Crystal record: BaCu2PCl (I4mm)

This crystal was built from BaCu2PBr (I4mm; itself made from BaCu2S2 by substitution) by replacing Br by Cl.

VASP relaxed the cell in PBE, with PBE PAW potentials (P, Cl, Cu, Ba_sv), a 500 eV cutoff, Gaussian smearing of 0.02 eV. A copy was also relaxed with the machine-learned potential PET-OMat-S+D3(BJ).

Computing times, on virtual CPUs of a shared server
Method | k-points | One run
PBE (VASP) | 6×6×6 | 66 s on 1 CPU
PET-OMat-S+D3(BJ) | n/a | under 1 s on 1 CPU
One run is the wall time to compute the 5-atom cell from scratch, at fixed geometry with those k-points, plus any analysis of its bands, orbitals and charges, which differs between methods.

A machine-learned potential finds that this structure, once disturbed, distorts and gains at least 46 meV per atom. The formation energy's elemental references include orthorhombic P.

The crystal is tetragonal, I4mm (No. 107), with a = 4.120 Å, c = 14.600 Å. Its sites are P 2a (0, 0, 0.3458); Cu 4b (0, 1/2, 0.2913); Cl 2a (0, 0, 0.5869); Ba 2a (0, 0, 0.9847).

Property | PBE | PET-OMat-S+D3(BJ)
Formation energy (eV/atom) | −0.820 | −0.836
Volume per atom (Å³) | 24.78 | 21.86
Highest TO phonon at Γ (cm⁻¹) | 394 | 395

It has no band gap in PBE.

At 0 K, PET-OMat-S+D3(BJ) finds it unstable against strain.